Monoclinic Ge2BiSb3Te8 from first principles

The starting structure is that of GeSb2Te4 (R3m), with 1/4 of the Sb replaced by Bi in one ordered arrangement.

Method
We optimised the atoms and lattice with plane-wave rev-vdW-DF2 in VASP, keeping the symmetry. We then ran the hybrid HSE06@PBE (GPAW) on the result.

Computing times, on virtual CPUs of a shared server
Method | k-points | One run
rev-vdW-DF2 (VASP) | 3×6×2 | not given
rSCAN (VASP) | 3×6×2 | not given
HSE06@PBE (GPAW) | 2×3×1 | 67 s on 4 CPUs
One run is the wall time to compute the 14-atom cell from scratch, at fixed geometry with those k-points, plus any analysis of its bands, orbitals and charges, which differs between methods.

The HSE06@PBE k-mesh misses a band edge, which was reached by a step of 0.15 eV along the rev-vdW-DF2 bands. Spin-orbit coupling is left out of the properties listed below, though the crystal holds Bi and Te.

Properties
Property | Method and value
Band gap (eV) | rev-vdW-DF2 gives 0.25, HSE06@PBE gives 0.44
Formation energy (eV/atom) | rev-vdW-DF2 gives −0.125
Volume per atom (Å³) | rev-vdW-DF2 gives 31.59

Structure
data_Ge2BiSb3Te8
_symmetry_space_group_name_H-M 'Pm'
_symmetry_Int_Tables_number 6
_cell_length_a 7.457
_cell_length_b 4.295
_cell_length_c 14.035
_cell_angle_alpha 90
_cell_angle_beta 100.26
_cell_angle_gamma 90
loop_
_atom_site_label
_atom_site_fract_x
_atom_site_fract_y
_atom_site_fract_z
Ge1 0.5696 0 0.7092
Ge2 0.0721 0.5 0.7124
Sb1 0.995 0 0.9862
Sb2 0.9274 0.5 0.2866
Sb3 0.4965 0.5 0.9946
Te1 0.8709 0 0.6103
Te2 0.1317 0 0.41
Te3 0.715 0 0.1329
Te4 0.2898 0 0.8652
Te5 0.3686 0.5 0.6066
Te6 0.6437 0.5 0.4111
Te7 0.2066 0.5 0.1305
Te8 0.7845 0.5 0.8631
Bi1 0.4285 0 0.2813